Ti3Ir2Si3 (P-62m)

This crystal was derived from Ti3Ir2Ge3 (P-62m) by replacing Ge by Si.

How was it computed?
Structure relaxed by PBEsol in our DFT code. Relaxed separately: the machine-learned potential PET-OMAD-S.

Computing times, on virtual CPUs of a shared AMD EPYC server
Method | k-points | One run
PBEsol (our DFT code) | 6×6×13 | 31 s on 1 CPU
r2SCAN (our DFT code) | 6×6×13 | 59 s on 1 CPU
v2-sregTM (VASP) | 6×6×13 | not given
HSE06 (our DFT code) | 5×5×11 | 54 s on 4 CPUs
PET-OMAD-S | n/a | under 1 s on 1 CPU
PBEsol+DMFT (w2dynamics) | 16×8×8 | not given
One run is the wall time to compute the 8-atom cell from scratch, at fixed geometry with those k-points, plus any analysis of its bands, orbitals and charges, which differs between methods. DMFT's k-points and times are for primitive cells, which can have fewer atoms, and one run covers its bands and all the iterations of its loop.

The resistivity is only the part that phonons cause in a perfect, ordered crystal, by the Boltzmann equation with harmonic phonons and no thermal expansion. In tests, half of 74 compounds measured 1.1 to 2 times r2SCAN's value, or 1.2 to 2.1 times PBEsol's, in part from their defects. A quarter measured more, carbides often several times as much, and a few about a third less than was computed. Spin-orbit coupling is left out, and can matter with Ir: in tests with Ta, W, Re, Ir and Pt, leaving it out put the resistivity 4 to 36% low. The mean over directions is the inverse of the mean conductivity, and is near a polycrystal's value.

Where are the atoms?
The crystal is hexagonal (P-62m). Its primitive cell in extended XYZ format, in Å:
8
Lattice="6.9471 0 0 -3.4736 6.0164 0 0 0 2.865" pbc="T T T"
Ti -2.329 4.034 0
Ti 4.659 0 0
Ti 1.144 1.982 0
Si -1.044 1.808 1.433
Si 2.088 0 1.433
Si 2.429 4.208 1.433
Ir 3.474 2.005 1.433
Ir 0 4.011 1.433

What is known of its stability?
At 0 K, PBEsol finds no imaginary vibration in a supercell of 160 atoms, though r2SCAN in our DFT code finds an imaginary vibration in a supercell of 128 atoms, which may only come from too few k-points.

What does the calculation predict?
Property | Method and value
Formation energy (eV/atom) | PBEsol gives −0.777, PET-OMAD-S gives −0.763
Volume per atom (Å³) | PBEsol gives 14.97, PET-OMAD-S gives 14.93
Resistivity from phonons at 300 K (mean over directions), in μΩ cm | PBEsol gives 55.7
Bulk modulus (GPa) | PBEsol gives 178, PET-OMAD-S gives 167

It has no band gap in PBEsol, and the states at the Fermi level are mainly Ti d. It has none in HSE06 either. Dynamical mean-field theory (PBEsol+DMFT in w2dynamics; U = 3.7 eV and J = 0.57 eV on Ti d) describes the paramagnet at 600 K. Such results depend on U and J. The paramagnet is a Fermi liquid. It has a mass enhancement of 1.1 and no large unscreened d moment.